Relaxed structures: Kr

The crystal structure of Kr was changed from fcc to bcc or hcp. The composition was held, and the atoms and the lattice relaxed within each structure's symmetry.

Kr (Fm-3m), relaxed in r2SCAN+D4 (VASP):
{"group": "Fm-3m", "cell": {"a": 5.679}, "sites": [["Kr", "4a", 0, 0, 0]]}

Kr (Im-3m), relaxed in r2SCAN+D4 (VASP):
{"group": "Im-3m", "cell": {"a": 4.543}, "sites": [["Kr", "2a", 0, 0, 0]]}

Kr (P63/mmc), relaxed in r2SCAN+D4 (VASP):
{"group": "P6_3/mmc", "cell": {"a": 4.017, "c": 6.55}, "sites": [["Kr", "2c", "1/3", "2/3", 0.25]]}
